Monoclinic Ba4ZnAg2Al from first principles

This crystal was derived from Ba4Zn3Al (Pmm2) by replacing 66.7% of the Zn by Ag in an ordered pattern, then rearranging the Ag and Zn atoms into a pattern of space group C2.

VASP relaxed the cell in r2SCAN, with PBE PAW potentials (Al, Zn, Ag, Ba_sv_GW), a 520 eV cutoff, Gaussian smearing of 0.1 eV. That geometry also served for optPBE-vdW (VASP). A copy was also relaxed with PBEsol (VASP) and the machine-learned potential MACE-MPA-0.

Computing times, on virtual CPUs of a shared Intel Xeon server
Method | k-points | One run
r2SCAN (VASP) | 5×5×5 | 13 min on 16 CPUs
PBEsol (VASP) | 5×5×5 | 4.9 min on 16 CPUs
optPBE-vdW (VASP) | 5×5×5 | 11 min on 8 CPUs
MACE-MPA-0 | n/a | under 1 s on 1 CPU
One run is the wall time to compute the 16-atom cell from scratch, at fixed geometry with those k-points, plus any analysis of its bands, orbitals and charges, which differs between methods.

optPBE-vdW is a nonlocal van der Waals functional whose exchange was fitted to molecular dimers. The density of states is a broadened average over interpolated bands, and can be 20% or more from the value at the Fermi level itself.

The crystal is monoclinic (C2). Its primitive cell in extended XYZ format, in Å:
16
Lattice="-4.8138 0 -5.0961 -4.8212 0 5.1032 4.8175 11.8543 -0.0035" pbc="T T T"
Al -2.336 1.184 2.53
Al -2.481 1.184 -2.526
Ag -0.084 8.331 0.018
Ag -4.734 8.331 -0.015
Ag -4.819 2.358 2.553
Ag 2.409 6.955 -0.002
Zn -4.816 2.27 -2.546
Zn -2.409 7.024 0.002
Ba -4.796 0.071 5.027
Ba -4.842 0.071 0.08
Ba 0.002 5.964 -2.55
Ba -0.002 5.953 2.55
Ba -7.226 3.464 0.005
Ba -2.409 3.495 0.002
Ba -2.441 9.388 2.61
Ba -2.376 9.388 -2.607

Method | Formation energy (eV/atom) | Volume per atom (Å³) | Bulk modulus (GPa) | Density of states within 0.4 eV of E_F (states/eV per atom)
r2SCAN | −0.213 | 36.40 | n/a | 0.82
PBEsol | −0.179 | 34.31 | n/a | 0.87
MACE-MPA-0 | −0.198 | 36.84 | 19 | n/a
optPBE-vdW | n/a | n/a | n/a | 0.89

It has no band gap in r2SCAN.

At 0 K, MACE-MPA-0 finds no imaginary vibration in a supercell of 64 atoms.